Computed properties of PdNiB (Pmn21)

The starting structure is that of Pd2B (Pnnm), with half of the Pd replaced by Ni in one ordered arrangement.

How was it computed?
The geometry is from PBE (Quantum ESPRESSO, 45 Ry cutoff) under symmetry constraints. Values from the machine-learned potential SevenNet-0 follow a separate relaxation.

Computing times, on virtual CPUs of a shared server
Method | k-points | One run
PBE (Quantum ESPRESSO) | 13×9×8 | 94 s on 8 CPUs
SevenNet-0 | n/a | under 1 s on 1 CPU
One run is the wall time to compute the 6-atom cell from scratch, at fixed geometry with those k-points, plus any analysis of its bands, orbitals and charges, which differs between methods.

The density of states is a broadened average over interpolated bands, and can be 20% or more from the value at the Fermi level itself. The properties listed below are for a state with no moment on Ni.

Where are the atoms?
data_PdNiB
_symmetry_space_group_name_H-M 'Pmn21'
_symmetry_Int_Tables_number 31
_cell_length_a 3.063
_cell_length_b 4.519
_cell_length_c 4.952
_cell_angle_alpha 90
_cell_angle_beta 90
_cell_angle_gamma 90
loop_
_atom_site_label
_atom_site_fract_x
_atom_site_fract_y
_atom_site_fract_z
B1 0 0.782 0.9953
Ni1 0 0.9967 0.3479
Pd1 0 0.4905 0.6568

What does the calculation predict?
Property | Method and value
Formation energy (eV/atom) | PBE gives −0.153, SevenNet-0 gives −0.188
Volume per atom (Å³) | PBE gives 11.42, SevenNet-0 gives 11.27
Bulk modulus (GPa) | SevenNet-0 gives 202
Density of states at E_F (states/eV per atom) | PBE gives 0.34

It has no band gap in PBE, and the states at the Fermi level are mainly Ni d and Pd d.

What is known of its stability?
At 0 K, SevenNet-0 finds it unstable, with imaginary vibration in a supercell of 48 atoms (down to 40i cm⁻¹).